Relaxed structures: Hf3C2

Hydrostatic pressure was applied to Hf3C2. The atoms and the lattice relaxed at each pressure.

Hf3C2 (P63/mmc), at 1.5 GPa, relaxed in r2SCAN (VASP):
{"group": "P6_3/mmc", "cell": {"a": 3.258, "c": 16.247}, "sites": [["C", "4f", "1/3", "2/3", 0.0852], ["Hf", "2a", 0, 0, 0], ["Hf", "4f", "1/3", "2/3", 0.6561]]}

Hf3C2 (P63/mmc), at 1.5 GPa, relaxed in PBEsol (GPAW):
{"group": "P6_3/mmc", "cell": {"a": 3.248, "c": 16.177}, "sites": [["C", "4f", "1/3", "2/3", 0.085], ["Hf", "2a", 0, 0, 0], ["Hf", "4f", "1/3", "2/3", 0.6565]]}

Hf3C2 (P63/mmc), at 3 GPa, relaxed in r2SCAN (VASP):
{"group": "P6_3/mmc", "cell": {"a": 3.248, "c": 16.185}, "sites": [["C", "4f", "1/3", "2/3", 0.0853], ["Hf", "2a", 0, 0, 0], ["Hf", "4f", "1/3", "2/3", 0.6566]]}

Hf3C2 (P63/mmc), at 3 GPa, relaxed in PBEsol (GPAW):
{"group": "P6_3/mmc", "cell": {"a": 3.239, "c": 16.115}, "sites": [["C", "4f", "1/3", "2/3", 0.0852], ["Hf", "2a", 0, 0, 0], ["Hf", "4f", "1/3", "2/3", 0.657]]}

Hf3C2 (P63/mmc), at 6 GPa, relaxed in r2SCAN (VASP):
{"group": "P6_3/mmc", "cell": {"a": 3.231, "c": 16.071}, "sites": [["C", "4f", "1/3", "2/3", 0.0856], ["Hf", "2a", 0, 0, 0], ["Hf", "4f", "1/3", "2/3", 0.6575]]}

Hf3C2 (P63/mmc), at 6 GPa, relaxed in PBEsol (GPAW):
{"group": "P6_3/mmc", "cell": {"a": 3.222, "c": 16.005}, "sites": [["C", "4f", "1/3", "2/3", 0.0854], ["Hf", "2a", 0, 0, 0], ["Hf", "4f", "1/3", "2/3", 0.6579]]}
